Relaxed structures: Co3Ge4

In Co3Ge4, a fraction x of the Ge atoms was replaced by Si. Every composition used one cell of 7 atoms with 4 of these sites, and the atoms and the lattice relaxed.

Co3Ge4 (C2/m), relaxed in r2SCAN (our DFT code):
{"group": "C2/m", "cell": {"a": 11.238, "b": 3.681, "c": 4.773, "beta": 101.71}, "sites": [["Co", "2a", 0, 0, 0], ["Co", "4i", 0.206, 0, 0.3345], ["Ge", "4i", 0.0643, 0.5, 0.3138], ["Ge", "4i", 0.1797, 0, 0.8229]]}

Co3Ge4 (C2/m), relaxed in PBEsol (our DFT code):
{"group": "C2/m", "cell": {"a": 11.205, "b": 3.662, "c": 4.76, "beta": 101.82}, "sites": [["Co", "2a", 0, 0, 0], ["Co", "4i", 0.2061, 0, 0.3327], ["Ge", "4i", 0.0648, 0.5, 0.3132], ["Ge", "4i", 0.1781, 0, 0.8192]]}

Co3Ge4 (C2/m), relaxed in SG4 (VASP):
{"group": "C2/m", "cell": {"a": 11.168, "b": 3.667, "c": 4.761, "beta": 102.62}, "sites": [["Co", "2a", 0, 0, 0], ["Co", "4i", 0.2083, 0, 0.3332], ["Ge", "4i", 0.0657, 0.5, 0.3153], ["Ge", "4i", 0.177, 0, 0.8187]]}

Co3Ge4 (C2/m), relaxed in HSE06 (our DFT code):
{"group": "C2/m", "cell": {"a": 11.173, "b": 3.653, "c": 4.77, "beta": 101.71}, "sites": [["Co", "2a", 0, 0, 0], ["Co", "4i", 0.2074, 0, 0.3345], ["Ge", "4i", 0.0648, 0.5, 0.3126], ["Ge", "4i", 0.1795, 0, 0.8237]]}

Co3SiGe3 (Cm), relaxed in PBEsol (our DFT code):
{"group": "Cm", "cell": {"a": 11.05, "b": 3.663, "c": 4.703, "beta": 102.34}, "sites": [["Co", "2a", 0.2134, 0, 0.3289], ["Co", "2a", 0.2913, 0.5, 0.6675], ["Co", "2a", 0.497, 0.5, 0.0069], ["Ge", "2a", 0.0671, 0.5, 0.3159], ["Ge", "2a", 0.1789, 0, 0.8213], ["Ge", "2a", 0.4332, 0, 0.6829], ["Si", "2a", 0.319, 0.5, 0.1766]]}

Co3SiGe3 (Cm), relaxed in SG4 (VASP):
{"group": "Cm", "cell": {"a": 11.034, "b": 3.661, "c": 4.704, "beta": 102.89}, "sites": [["Co", "2a", 0.2148, 0, 0.3291], ["Co", "2a", 0.2899, 0.5, 0.6676], ["Co", "2a", 0.4971, 0.5, 0.0069], ["Ge", "2a", 0.0676, 0.5, 0.3172], ["Ge", "2a", 0.1779, 0, 0.8206], ["Ge", "2a", 0.4328, 0, 0.6815], ["Si", "2a", 0.3198, 0.5, 0.1771]]}

Co3SiGe3 (Cm), relaxed in HSE06 (our DFT code):
{"group": "Cm", "cell": {"a": 10.983, "b": 3.644, "c": 4.745, "beta": 102.84}, "sites": [["Co", "2a", 0.2171, 0, 0.3291], ["Co", "2a", 0.2878, 0.5, 0.6687], ["Co", "2a", 0.4973, 0.5, 0.0067], ["Ge", "2a", 0.0672, 0.5, 0.3164], ["Ge", "2a", 0.18, 0, 0.8263], ["Ge", "2a", 0.4329, 0, 0.6831], ["Si", "2a", 0.3176, 0.5, 0.1698]]}

Co3Si2Ge2 (Cm), relaxed in PBEsol (our DFT code):
{"group": "Cm", "cell": {"a": 10.999, "b": 3.604, "c": 4.678, "beta": 102.23}, "sites": [["Co", "2a", 0.0025, 0, 0.9819], ["Co", "2a", 0.2079, 0, 0.333], ["Co", "2a", 0.2922, 0.5, 0.6722], ["Ge", "2a", 0.0626, 0.5, 0.3231], ["Ge", "2a", 0.3231, 0.5, 0.1814], ["Si", "2a", 0.1816, 0, 0.8216], ["Si", "2a", 0.4302, 0, 0.6868]]}

Co3Si2Ge2 (Cm), relaxed in SG4 (VASP):
{"group": "Cm", "cell": {"a": 10.98, "b": 3.603, "c": 4.677, "beta": 102.87}, "sites": [["Co", "2a", 0.2096, 0, 0.3279], ["Co", "2a", 0.2904, 0.5, 0.6672], ["Co", "2a", 0.4977, 0.5, 0.0182], ["Ge", "2a", 0.1756, 0, 0.8175], ["Ge", "2a", 0.4367, 0, 0.675], ["Si", "2a", 0.0707, 0.5, 0.3152], ["Si", "2a", 0.3193, 0.5, 0.1789]]}

Co3Si2Ge2 (Cm), relaxed in HSE06 (our DFT code):
{"group": "Cm", "cell": {"a": 10.991, "b": 3.578, "c": 4.684, "beta": 101.5}, "sites": [["Co", "2a", 0.0026, 0, 0.9838], ["Co", "2a", 0.2071, 0, 0.3313], ["Co", "2a", 0.2921, 0.5, 0.6688], ["Ge", "2a", 0.0626, 0.5, 0.3249], ["Ge", "2a", 0.3211, 0.5, 0.175], ["Si", "2a", 0.1837, 0, 0.8256], ["Si", "2a", 0.4308, 0, 0.6906]]}

Co3Si3Ge (Cm), relaxed in PBEsol (our DFT code):
{"group": "Cm", "cell": {"a": 10.867, "b": 3.595, "c": 4.625, "beta": 102.85}, "sites": [["Co", "2a", 0.0002, 0, 0.0117], ["Co", "2a", 0.2107, 0, 0.3266], ["Co", "2a", 0.2848, 0.5, 0.6715], ["Ge", "2a", 0.4353, 0, 0.6738], ["Si", "2a", 0.0723, 0.5, 0.3188], ["Si", "2a", 0.1799, 0, 0.8237], ["Si", "2a", 0.3168, 0.5, 0.1739]]}

Co3Si3Ge (Cm), relaxed in SG4 (VASP):
{"group": "Cm", "cell": {"a": 10.859, "b": 3.59, "c": 4.625, "beta": 103.21}, "sites": [["Co", "2a", 0.0002, 0, 0.0117], ["Co", "2a", 0.2115, 0, 0.3267], ["Co", "2a", 0.2841, 0.5, 0.6717], ["Ge", "2a", 0.4352, 0, 0.6731], ["Si", "2a", 0.0726, 0.5, 0.3195], ["Si", "2a", 0.1789, 0, 0.8227], ["Si", "2a", 0.3175, 0.5, 0.1747]]}

Co3Si3Ge (Cm), relaxed in HSE06 (our DFT code):
{"group": "Cm", "cell": {"a": 10.821, "b": 3.544, "c": 4.692, "beta": 103.3}, "sites": [["Co", "2a", 0.0001, 0, 0.0095], ["Co", "2a", 0.2148, 0, 0.3266], ["Co", "2a", 0.2812, 0.5, 0.6755], ["Ge", "2a", 0.4345, 0, 0.6699], ["Si", "2a", 0.0729, 0.5, 0.3179], ["Si", "2a", 0.181, 0, 0.8332], ["Si", "2a", 0.3156, 0.5, 0.1675]]}

Co3Si4 (C2/m), unstable to distortion according to a learned potential, relaxed in r2SCAN (our DFT code):
{"group": "C2/m", "cell": {"a": 10.804, "b": 3.563, "c": 4.606, "beta": 103.24}, "sites": [["Co", "2a", 0, 0, 0], ["Co", "4i", 0.2116, 0, 0.328], ["Si", "4i", 0.0683, 0.5, 0.3267], ["Si", "4i", 0.1817, 0, 0.8249]]}

Co3Si4 (C2/m), unstable to distortion according to a learned potential, relaxed in PBEsol (our DFT code):
{"group": "C2/m", "cell": {"a": 10.799, "b": 3.545, "c": 4.597, "beta": 103.17}, "sites": [["Co", "2a", 0, 0, 0], ["Co", "4i", 0.2112, 0, 0.3272], ["Si", "4i", 0.0681, 0.5, 0.325], ["Si", "4i", 0.1796, 0, 0.8212]]}

Co3Si4 (C2/m), unstable to distortion according to a learned potential, relaxed in SG4 (VASP):
{"group": "C2/m", "cell": {"a": 10.792, "b": 3.539, "c": 4.596, "beta": 103.61}, "sites": [["Co", "2a", 0, 0, 0], ["Co", "4i", 0.2121, 0, 0.327], ["Si", "4i", 0.0685, 0.5, 0.3261], ["Si", "4i", 0.1785, 0, 0.8201]]}

Co3Si4 (C2/m), unstable to distortion according to a learned potential, relaxed in HSE06 (our DFT code):
{"group": "C2/m", "cell": {"a": 10.755, "b": 3.509, "c": 4.625, "beta": 102.72}, "sites": [["Co", "2a", 0, 0, 0], ["Co", "4i", 0.2125, 0, 0.3271], ["Si", "4i", 0.0682, 0.5, 0.3247], ["Si", "4i", 0.182, 0, 0.8284]]}
